Relaxed structures: Al4ZrTiO10

One point defect at a time was put into Al4ZrTiO10: O vacancy (next to 2 Al and 2 Ti); Al vacancy (site 2 of 2). The perfect cell has 48 atoms. Its lattice was held, and the atoms relaxed.

Al4ZrTiO10 (Amm2), relaxed in HSE06:
{"group": "Amm2", "cell": {"a": 9.982, "b": 3.603, "c": 9.432}, "sites": [["Al", "4c", 0.1906, 0, 0.3613], ["Al", "4c", 0.2918, 0, 0.6389], ["O", "2a", 0, 0, 0.262], ["O", "2b", 0.5, 0, 0.7217], ["O", "4c", 0.1271, 0, 0.5449], ["O", "4c", 0.1776, 0, 0.8117], ["O", "4c", 0.3064, 0, 0.1908], ["O", "4c", 0.3559, 0, 0.4605], ["Ti", "2a", 0, 0, 0.6846], ["Zr", "2b", 0.5, 0, 0.3153]]}

Al4ZrTiO10 (Amm2), relaxed in PBEsol:
{"group": "Amm2", "cell": {"a": 9.944, "b": 3.619, "c": 9.462}, "sites": [["Al", "4c", 0.1898, 0, 0.3612], ["Al", "4c", 0.2933, 0, 0.6392], ["O", "2a", 0, 0, 0.2646], ["O", "2b", 0.5, 0, 0.7191], ["O", "4c", 0.1269, 0, 0.5452], ["O", "4c", 0.1784, 0, 0.8124], ["O", "4c", 0.3062, 0, 0.1902], ["O", "4c", 0.3569, 0, 0.4601], ["Ti", "2a", 0, 0, 0.6863], ["Zr", "2b", 0.5, 0, 0.3134]]}

A neutral O vacancy (next to 2 Al and 2 Ti) in Al4ZrTiO10 (Amm2), 48-atom cell, relaxed in HSE06:
{"group": "Amm2", "cell": {"a": 9.982, "b": 10.808, "c": 9.432}, "sites": [["Al", "4c", 0.1986, 0, 0.3658], ["Al", "4c", 0.2912, 0, 0.6418], ["Al", "8f", 0.1871, 0.1676, 0.8597], ["Al", "8f", 0.291, 0.1657, 0.1366], ["O", "2b", 0.5, 0, 0.7228], ["O", "4c", 0.1275, 0, 0.5452], ["O", "4c", 0.1797, 0, 0.8105], ["O", "4c", 0.3106, 0, 0.1917], ["O", "4c", 0.3584, 0, 0.4638], ["O", "4d", 0, 0.1659, 0.7657], ["O", "4e", 0.5, 0.1667, 0.2207], ["O", "8f", 0.1279, 0.1626, 0.0434], ["O", "8f", 0.1721, 0.1617, 0.3118], ["O", "8f", 0.304, 0.169, 0.6913], ["O", "8f", 0.3554, 0.1691, 0.9589], ["Ti", "2a", 0, 0, 0.6858], ["Ti", "4d", 0, 0.1617, 0.1828], ["Zr", "2b", 0.5, 0, 0.3137], ["Zr", "4e", 0.5, 0.1677, 0.8152]]}

A neutral O vacancy (next to 2 Al and 2 Ti) in Al4ZrTiO10 (Amm2), 48-atom cell, relaxed in PBEsol:
{"group": "Amm2", "cell": {"a": 9.944, "b": 10.858, "c": 9.462}, "sites": [["Al", "4c", 0.1965, 0, 0.3647], ["Al", "4c", 0.2927, 0, 0.6416], ["Al", "8f", 0.1872, 0.1672, 0.8602], ["Al", "8f", 0.2926, 0.1658, 0.1373], ["O", "2b", 0.5, 0, 0.7201], ["O", "4c", 0.1272, 0, 0.5454], ["O", "4c", 0.1805, 0, 0.8114], ["O", "4c", 0.31, 0, 0.1911], ["O", "4c", 0.3589, 0, 0.4629], ["O", "4d", 0, 0.166, 0.7672], ["O", "4e", 0.5, 0.1666, 0.2183], ["O", "8f", 0.1275, 0.1627, 0.0442], ["O", "8f", 0.1735, 0.1627, 0.3124], ["O", "8f", 0.3043, 0.1687, 0.6908], ["O", "8f", 0.3566, 0.169, 0.9589], ["Ti", "2a", 0, 0, 0.6869], ["Ti", "4d", 0, 0.1639, 0.1848], ["Zr", "2b", 0.5, 0, 0.3124], ["Zr", "4e", 0.5, 0.1676, 0.8132]]}

A neutral O vacancy (next to 2 Al and 2 Ti) in Al4ZrTiO10 (Amm2), 48-atom cell, relaxed in r2SCAN:
{"group": "Amm2", "cell": {"a": 9.996, "b": 10.82, "c": 9.447}, "sites": [["Al", "4c", 0.1983, 0, 0.3657], ["Al", "4c", 0.2915, 0, 0.6418], ["Al", "8f", 0.187, 0.1675, 0.86], ["Al", "8f", 0.2914, 0.1658, 0.1366], ["O", "2b", 0.5, 0, 0.7209], ["O", "4c", 0.1277, 0, 0.5452], ["O", "4c", 0.1806, 0, 0.8113], ["O", "4c", 0.31, 0, 0.191], ["O", "4c", 0.3584, 0, 0.4637], ["O", "4d", 0, 0.166, 0.7674], ["O", "4e", 0.5, 0.1666, 0.2187], ["O", "8f", 0.1281, 0.1626, 0.0436], ["O", "8f", 0.173, 0.1619, 0.3125], ["O", "8f", 0.3034, 0.169, 0.6907], ["O", "8f", 0.3555, 0.1692, 0.9589], ["Ti", "2a", 0, 0, 0.6864], ["Ti", "4d", 0, 0.1625, 0.1837], ["Zr", "2b", 0.5, 0, 0.3133], ["Zr", "4e", 0.5, 0.1677, 0.8146]]}

A neutral Al vacancy (site 2 of 2) in Al4ZrTiO10 (Amm2), 48-atom cell, spin-polarized, relaxed in HSE06:
47
Lattice="0 5.4038 -4.7159 0 -5.4038 -4.7159 -9.9818 0 0" pbc="T T T"
Zr -5.01 -1.785 -7.659
O -8.251 0 -7.695
O -1.585 0 -7.66
Zr -5.01 1.785 -7.659
O -9.972 -1.84 -7.201
O -9.972 1.84 -7.201
O -5.282 0 -6.846
Ti -9.96 0 -6.581
O -3.011 -2.049 -6.545
O -7.005 -1.826 -6.535
O -7.005 1.826 -6.535
O -3.011 2.049 -6.545
Al -7.003 -3.627 -6.055
Al -7.066 0 -6.088
Al -7.003 3.627 -6.055
Al -2.832 -3.731 -5.889
Al -2.832 3.731 -5.889
O -8.675 -3.619 -5.159
O -8.77 0 -5.16
O -8.675 3.619 -5.159
O -1.212 -3.641 -5.098
O -1.212 3.641 -5.098
O -1.08 0 -5.014
O -6.482 0 -4.388
O -3.508 -3.718 -4.26
O -6.405 -3.577 -4.344
O -3.522 0 -4.304
O -6.405 3.577 -4.344
O -3.508 3.718 -4.26
Al -1.809 -3.664 -3.367
Al -8.065 -3.57 -3.424
Al -8.076 0 -3.45
Al -1.982 0 -3.414
Al -8.065 3.57 -3.424
Al -1.809 3.664 -3.367
Zr -5 0 -3.084
O -8.266 -1.774 -2.991
O -8.266 1.774 -2.991
O -1.815 -1.842 -2.91
O -1.815 1.842 -2.91
O -0.112 0 -2.463
O -5.169 -1.784 -2.132
O -5.169 1.784 -2.132
O -6.996 0 -1.818
O -3.073 0 -1.762
Ti -9.926 -1.785 -1.736
Ti -9.926 1.785 -1.736

A neutral Al vacancy (site 2 of 2) in Al4ZrTiO10 (Amm2), 48-atom cell, spin-polarized, relaxed in r2SCAN:
47
Lattice="0 5.4101 -4.7235 0 -5.4101 -4.7235 -9.9956 0 0" pbc="T T T"
O -8.248 0 -7.695
O -1.599 0 -7.7
Zr -5.003 -1.784 -7.647
Zr -5.003 1.784 -7.647
O -9.987 -1.842 -7.225
O -9.987 1.842 -7.225
O -5.286 0 -6.824
O -3.002 -2.06 -6.579
Ti 0 0 -6.591
O -3.002 2.06 -6.579
O -7.012 -1.829 -6.522
O -7.012 1.829 -6.522
Al -7.079 0 -6.088
Al -7.009 -3.629 -6.045
Al -7.009 3.629 -6.045
Al -2.86 -3.733 -5.912
Al -2.86 3.733 -5.912
O -8.686 -3.622 -5.153
O -8.793 0 -5.153
O -8.686 3.622 -5.153
O -1.229 -3.655 -5.122
O -1.229 3.655 -5.122
O -1.095 0 -5.045
O -6.512 0 -4.381
O -3.526 -3.728 -4.28
O -6.41 -3.583 -4.333
O -3.543 0 -4.339
O -6.41 3.583 -4.333
O -3.526 3.728 -4.28
Al -1.986 0 -3.456
Al -1.824 -3.662 -3.38
Al -8.074 -3.578 -3.414
Al -8.118 0 -3.433
Al -8.074 3.578 -3.414
Al -1.824 3.662 -3.38
Zr -5.025 0 -3.082
O -8.259 -1.783 -2.987
O -1.792 -1.827 -2.967
O -8.259 1.783 -2.987
O -1.792 1.827 -2.967
O -0.065 0 -2.485
O -5.161 -1.778 -2.106
O -5.161 1.778 -2.106
O -7.003 0 -1.802
O -3.066 0 -1.796
Ti -9.937 -1.79 -1.738
Ti -9.937 1.79 -1.738
